Relaxed structures: TaSiP

Films of TaSiP with (100) faces were cut to different thicknesses. Each has the bulk's composition, and bare surfaces. Indices refer to the conventional cell of the ordered crystal (P4/nmm). The in-plane lattice was held at the bulk's, and all atoms relaxed.

TaSiP (P4/nmm), relaxed in r2SCAN+SOC:
{"group": "P4/nmm", "origin": 2, "cell": {"a": 3.424, "c": 7.713}, "sites": [["P", "2c", 0.25, 0.25, 0.3927], ["Si", "2a", 0.25, 0.75, 0], ["Ta", "2c", 0.25, 0.25, 0.7351]]}

The (100) surface of TaSiP (P4/nmm), 5.1 Å film, relaxed in r2SCAN:
9
Lattice="3.4251 0 0 0 7.7141 0 0 0 16.3999" pbc="T T F"
Si 0 0.095 6.431
Ta 1.713 2.054 6.642
P 1.713 4.569 6.606
Si 1.713 0.011 8.2
P 0 3.052 8.2
Ta 0 5.646 8.2
Ta 1.713 2.054 9.758
P 1.713 4.569 9.794
Si 0 0.095 9.969

The (100) surface of TaSiP (P4/nmm), 5.1 Å film, relaxed in PBEsol:
9
Lattice="3.3998 0 0 0 7.6877 0 0 0 16.3999" pbc="T T F"
Si 0 0.077 6.423
Ta 1.7 2.052 6.639
P 1.7 4.549 6.63
Si 1.7 0.019 8.2
P 0 3.055 8.2
Ta 0 5.639 8.2
Ta 1.7 2.052 9.761
P 1.7 4.549 9.77
Si 0 0.077 9.977

The (100) surface of TaSiP (P4/nmm), 5.1 Å film, relaxed in r2SCAN+SOC:
9
Lattice="3.4241 0 0 0 7.7133 0 0 0 16.3999" pbc="T T F"
Si 0 0.095 6.432
Ta 1.712 2.055 6.642
P 1.712 4.568 6.606
Si 1.712 0.01 8.2
P 0 3.05 8.2
Ta 0 5.646 8.2
Ta 1.712 2.055 9.758
P 1.712 4.568 9.794
Si 0 0.095 9.968

The (100) surface of TaSiP (P4/nmm), 6.8 Å film, relaxed in r2SCAN:
12
Lattice="3.4251 0 0 0 7.7141 0 0 0 18.0999" pbc="T T F"
Si 0 0.079 6.424
Ta 1.713 2.055 6.67
P 1.713 4.552 6.663
Si 1.713 7.713 8.148
P 0 3.083 8.168
Ta 0 5.668 8.177
Ta 1.713 2.046 9.923
P 1.713 4.631 9.932
Si 0 0.001 9.952
P 0 3.163 11.437
Ta 0 5.659 11.43
Si 1.713 7.635 11.676

The (100) surface of TaSiP (P4/nmm), 6.8 Å film, relaxed in PBEsol:
12
Lattice="3.3998 0 0 0 7.6877 0 0 0 18.0999" pbc="T T F"
Si 0 0.053 6.419
Ta 1.7 2.041 6.673
P 1.7 4.522 6.69
P 0 3.087 8.174
Ta 0 5.653 8.199
Si 1.7 7.682 8.154
Si 0 0.005 9.946
Ta 1.7 2.035 9.901
P 1.7 4.6 9.926
P 0 3.165 11.41
Ta 0 5.647 11.426
Si 1.7 7.634 11.681

The (100) surface of TaSiP (P4/nmm), 6.8 Å film, relaxed in r2SCAN+SOC:
12
Lattice="3.4241 0 0 0 7.7133 0 0 0 18.0999" pbc="T T F"
Si 0 0.076 6.423
Ta 1.712 2.052 6.672
P 1.712 4.549 6.662
Si 1.712 7.71 8.148
P 0 3.083 8.168
Ta 0 5.667 8.178
Ta 1.712 2.046 9.921
P 1.712 4.63 9.932
Si 0 0.004 9.951
P 0 3.165 11.437
Ta 0 5.661 11.428
Si 1.712 7.637 11.676

The (100) surface of TaSiP (P4/nmm), 8.5 Å film, relaxed in r2SCAN:
15
Lattice="3.4251 0 0 0 7.7141 0 0 0 19.7999" pbc="T T F"
Si 0 0.079 6.393
P 1.713 4.561 6.647
Ta 1.713 2.056 6.679
Si 1.713 0 8.127
P 0 3.057 8.179
Ta 0 5.664 8.191
Si 0 0.024 9.9
Ta 1.713 2.032 9.9
P 1.713 4.686 9.9
P 0 3.057 11.621
Ta 0 5.664 11.609
Si 1.713 0 11.673
Ta 1.713 2.056 13.121
P 1.713 4.561 13.153
Si 0 0.079 13.407

The (100) surface of TaSiP (P4/nmm), 8.5 Å film, relaxed in PBEsol:
15
Lattice="3.3998 0 0 0 7.6877 0 0 0 19.7999" pbc="T T F"
Si 0 0.062 6.397
Ta 1.7 2.05 6.683
P 1.7 4.538 6.689
Si 1.7 0.004 8.136
P 0 3.061 8.189
Ta 0 5.653 8.216
Si 0 0.029 9.9
Ta 1.7 2.031 9.9
P 1.7 4.651 9.9
P 0 3.061 11.611
Ta 0 5.653 11.584
Si 1.7 0.004 11.663
Ta 1.7 2.05 13.117
P 1.7 4.538 13.111
Si 0 0.062 13.402

The (100) surface of TaSiP (P4/nmm), 8.5 Å film, relaxed in r2SCAN+SOC:
15
Lattice="3.4241 0 0 0 7.7133 0 0 0 19.7999" pbc="T T F"
Si 0 0.079 6.392
P 1.712 4.559 6.646
Ta 1.712 2.055 6.681
Si 1.712 7.712 8.126
P 0 3.058 8.181
Ta 0 5.663 8.191
Si 0 0.023 9.9
Ta 1.712 2.032 9.9
P 1.712 4.685 9.9
P 0 3.058 11.619
Ta 0 5.663 11.609
Si 1.712 7.712 11.673
Ta 1.712 2.055 13.119
P 1.712 4.559 13.154
Si 0 0.079 13.408

The (100) surface of TaSiP (P4/nmm), 10.2 Å film, relaxed in r2SCAN:
18
Lattice="3.4251 0 0 0 7.7141 0 0 0 21.4998" pbc="T T F"
Si 0 0.074 6.395
Ta 1.713 2.049 6.685
P 1.713 4.538 6.681
Si 1.713 7.704 8.114
P 0 3.084 8.178
Ta 0 5.664 8.203
Si 0 0.008 9.882
Ta 1.713 2.031 9.908
P 1.713 4.656 9.919
P 0 3.058 11.581
Ta 0 5.683 11.592
Si 1.713 7.706 11.618
Ta 1.713 2.05 13.297
P 1.713 4.63 13.321
Si 0 0.01 13.386
P 0 3.177 14.819
Ta 0 5.665 14.815
Si 1.713 7.64 15.105

The (100) surface of TaSiP (P4/nmm), 10.2 Å film, relaxed in PBEsol:
18
Lattice="3.3998 0 0 0 7.6877 0 0 0 21.4998" pbc="T T F"
Si 0 0.054 6.403
Ta 1.7 2.038 6.702
P 1.7 4.516 6.722
Si 1.7 7.672 8.129
P 0 3.074 8.199
Ta 0 5.646 8.233
Si 0 0.008 9.886
Ta 1.7 2.024 9.913
P 1.7 4.629 9.926
P 0 3.058 11.574
Ta 0 5.664 11.587
Si 1.7 7.68 11.614
Ta 1.7 2.042 13.267
P 1.7 4.614 13.3
Si 0 0.016 13.371
P 0 3.171 14.778
Ta 0 5.65 14.798
Si 1.7 7.633 15.097

The (100) surface of TaSiP (P4/nmm), 10.2 Å film, relaxed in r2SCAN+SOC:
18
Lattice="3.4241 0 0 0 7.7133 0 0 0 21.4998" pbc="T T F"
Si 0 0.073 6.393
Ta 1.712 2.049 6.686
P 1.712 4.538 6.679
Si 1.712 7.701 8.113
P 0 3.082 8.178
Ta 0 5.663 8.203
Si 0 0.008 9.882
Ta 1.712 2.031 9.908
P 1.712 4.658 9.92
P 0 3.055 11.58
Ta 0 5.682 11.592
Si 1.712 7.706 11.618
Ta 1.712 2.05 13.297
P 1.712 4.631 13.322
Si 0 0.012 13.386
P 0 3.175 14.821
Ta 0 5.665 14.814
Si 1.712 7.64 15.106
